Orthorhombic Hf5C4P from first principles

This crystal was modelled from Hf5C4N (Immm) by replacing N by P.

Our DFT code relaxed the cell in r2SCAN, with our DFT code's soft PAW datasets, plane waves to 500 eV, Gaussian smearing of 0.1 eV. A copy was also relaxed with PBEsol (our DFT code).

Computing times, on virtual CPUs of a shared AMD EPYC server
Method | k-points | One run
r2SCAN (our DFT code) | 10×10×10 | 1.8 min on 2 CPUs
PBEsol (our DFT code) | 10×10×10 | 2.6 min on 1 CPU
r2SCAN+D3(BJ)-ATM (our DFT code) | 10×10×10 | 1.9 min on 1 CPU
HSE06 (our DFT code) | 10×10×10 | 69 s on 16 CPUs
HISS (our DFT code) | 10×10×10 | 83 s on 16 CPUs
One run is the wall time to compute the 10-atom cell from scratch, at fixed geometry with those k-points, plus any analysis of its bands, orbitals and charges, which differs between methods.

The formation energy's elemental references include diamond-cubic C and orthorhombic P. The density of states is a broadened average over interpolated bands, and can be 20% or more from the value at the Fermi level itself.

The crystal is orthorhombic (Immm). Its primitive cell in JSON:
{"lattice_angstrom": [[-3.3386, 0.0, 0.0], [0.0, 4.8088, 0.0], [1.6693, -2.4044, -8.4555]], "species": ["C", "C", "C", "C", "P", "Hf", "Hf", "Hf", "Hf", "Hf"], "fractional": [[0.3978, 0.8978, 0.7957], [0.6022, 0.1022, 0.2043], [0.2026, 0.7026, 0.4052], [0.7974, 0.2974, 0.5948], [0.0, 0.5, 0.0], [0.0, 0.0, 0.0], [0.8011, 0.8011, 0.6022], [0.1989, 0.1989, 0.3978], [0.6138, 0.6138, 0.2276], [0.3862, 0.3862, 0.7724]]}

Property | Method and value
Formation energy (eV/atom) | r2SCAN gives −1.098, PBEsol gives −0.977
Volume per atom (Å³) | r2SCAN gives 13.58, PBEsol gives 13.27
Bulk modulus (GPa) | r2SCAN gives 216, PBEsol gives 219
Density of states at E_F (states/eV per atom) | r2SCAN gives 0.15, PBEsol gives 0.17

It has no band gap in r2SCAN, and the states at the Fermi level are mainly Hf d and C p. It has none in HSE06 or HISS either. GAM in the program VASP disagrees on the formation energy, giving −0.336 eV/atom.

At 0 K, PBEsol finds no imaginary vibration at the zone centre.